Relaxed structures: Ge3Si5

In Ge3Si5, every Ge atom was replaced by C or Sn. Each began in the structure of Ge3Si5, and the atoms and the lattice relaxed within its symmetry.

Ge3Si5 (Cmm2), relaxed in r2SCAN (VASP):
{"group": "Cmm2", "cell": {"a": 7.802, "b": 7.808, "c": 5.518}, "sites": [["Ge", "2a", 0, 0, 0.7558], ["Ge", "4d", 0.2473, 0.5, 0.4971], ["Si", "2b", 0, 0.5, 0.7551], ["Si", "4c", 0.25, 0.25, 0.2449], ["Si", "4e", 0, 0.2527, 0.0026]]}

Ge3Si5 (Cmm2), relaxed in PBEsol (GPAW):
{"group": "Cmm2", "cell": {"a": 7.811, "b": 7.82, "c": 5.526}, "sites": [["Ge", "2a", 0, 0, 0.7558], ["Ge", "4d", 0.2472, 0.5, 0.4971], ["Si", "2b", 0, 0.5, 0.7558], ["Si", "4c", 0.25, 0.25, 0.2444], ["Si", "4e", 0, 0.2529, 0.0028]]}

Ge3Si5 (Cmm2), relaxed in SCAN (VASP):
{"group": "Cmm2", "cell": {"a": 7.794, "b": 7.804, "c": 5.515}, "sites": [["Ge", "2a", 0, 0, 0.7559], ["Ge", "4d", 0.247, 0.5, 0.4969], ["Si", "2b", 0, 0.5, 0.7561], ["Si", "4c", 0.25, 0.25, 0.2443], ["Si", "4e", 0, 0.2529, 0.0028]]}

C3Si5 (Cmm2), unstable to distortion according to a learned potential, relaxed in r2SCAN (VASP):
{"group": "Cmm2", "cell": {"a": 5.757, "b": 6.505, "c": 5.248}, "sites": [["C", "2a", 0, 0, 0.677], ["C", "4d", 0.2304, 0, 0.5189], ["Si", "2b", 0, 0.5, 0.7309], ["Si", "4c", 0.25, 0.25, 0.3167], ["Si", "4e", 0, 0.2003, 0.9605]]}

C3Si5 (Cmm2), unstable to distortion according to a learned potential, relaxed in PBEsol (GPAW):
{"group": "Cmm2", "cell": {"a": 5.682, "b": 6.504, "c": 5.301}, "sites": [["C", "2a", 0, 0, 0.6686], ["C", "4d", 0.2296, 0, 0.5199], ["Si", "2b", 0, 0.5, 0.7343], ["Si", "4c", 0.25, 0.25, 0.319], ["Si", "4e", 0, 0.1957, 0.9596]]}

C3Si5 (Cmm2), unstable to distortion according to a learned potential, relaxed in SCAN (VASP):
{"group": "Cmm2", "cell": {"a": 5.764, "b": 6.523, "c": 5.205}, "sites": [["C", "2a", 0, 0, 0.6812], ["C", "4d", 0.2296, 0, 0.5187], ["Si", "2b", 0, 0.5, 0.73], ["Si", "4c", 0.25, 0.25, 0.3161], ["Si", "4e", 0, 0.203, 0.9596]]}

Sn3Si5 (Cmm2), relaxed in SCAN (VASP):
{"group": "Cmm2", "cell": {"a": 8.194, "b": 8.296, "c": 5.889}, "sites": [["Si", "2b", 0, 0.5, 0.7754], ["Si", "4c", 0.25, 0.25, 0.2264], ["Si", "4e", 0, 0.2623, 0.0099], ["Sn", "2a", 0, 0, 0.7753], ["Sn", "4d", 0.2407, 0.5, 0.4884]]}

Sn3Si5 (Cmm2), held on the lattice of Ge3Si5, relaxed in r2SCAN (VASP):
{"group": "Cmm2", "cell": {"a": 7.802, "b": 7.808, "c": 5.518}, "sites": [["Si", "2b", 0, 0.5, 0.7535], ["Si", "4c", 0.25, 0.25, 0.2224], ["Si", "4e", 0, 0.2742, 0.0113], ["Sn", "2a", 0, 0, 0.8032], ["Sn", "4d", 0.2479, 0, 0.4879]]}

Sn3Si5 (Cmm2), held on the lattice of Ge3Si5, relaxed in PBEsol (GPAW):
{"group": "Cmm2", "cell": {"a": 7.81, "b": 7.821, "c": 5.525}, "sites": [["Si", "2b", 0, 0.5, 0.702], ["Si", "4c", 0.25, 0.25, 0.2197], ["Si", "4e", 0, 0.3009, 0.0068], ["Sn", "2a", 0, 0, 0.8625], ["Sn", "4d", 0.2174, 0, 0.4912]]}

Sn3Si5 (Cmm2), held on the lattice of Ge3Si5, relaxed in SCAN (VASP):
{"group": "Cmm2", "cell": {"a": 7.793, "b": 7.805, "c": 5.515}, "sites": [["Si", "2b", 0, 0.5, 0.7468], ["Si", "4c", 0.25, 0.25, 0.2211], ["Si", "4e", 0, 0.2785, 0.0112], ["Sn", "2a", 0, 0, 0.8115], ["Sn", "4d", 0.2425, 0, 0.4886]]}
